Relaxed structures: SeO3

In SeO3, every Se atom was replaced by S or Te. Each began in the structure of SeO3, and the atoms and the lattice relaxed within its symmetry.

SO3 (P-421c), relaxed in r2SCAN+D3(BJ) (VASP):
{"group": "P-42_1c", "cell": {"a": 9.198, "c": 4.898}, "sites": [["O", "8e", 0.0528, 0.677, 0.1173], ["O", "8e", 0.0889, 0.2448, 0.7072], ["O", "8e", 0.1016, 0.1142, 0.1518], ["S", "8e", 0.0102, 0.2184, 0.9473]]}

SO3 (P-421c), relaxed in rev-vdW-DF2 (VASP):
{"group": "P-42_1c", "cell": {"a": 9.334, "c": 4.939}, "sites": [["O", "8e", 0.052, 0.6783, 0.1181], ["O", "8e", 0.0896, 0.2436, 0.7077], ["O", "8e", 0.1012, 0.1135, 0.1548], ["S", "8e", 0.011, 0.2176, 0.948]]}

TeO3 (P-421c), relaxed in r2SCAN+D3(BJ) (VASP):
{"group": "P-42_1c", "cell": {"a": 8.916, "c": 4.807}, "sites": [["O", "8e", 0.0792, 0.6456, 0.2976], ["O", "8e", 0.1134, 0.8757, 0.8504], ["O", "8e", 0.1208, 0.2939, 0.6525], ["Te", "8e", 0.0163, 0.2789, 0.9843]]}

TeO3 (P-421c), relaxed in rev-vdW-DF2 (VASP):
{"group": "P-42_1c", "cell": {"a": 9.051, "c": 4.845}, "sites": [["O", "8e", 0.075, 0.6436, 0.3028], ["O", "8e", 0.1118, 0.8767, 0.8414], ["O", "8e", 0.1245, 0.2884, 0.651], ["Te", "8e", 0.0177, 0.2776, 0.9838]]}
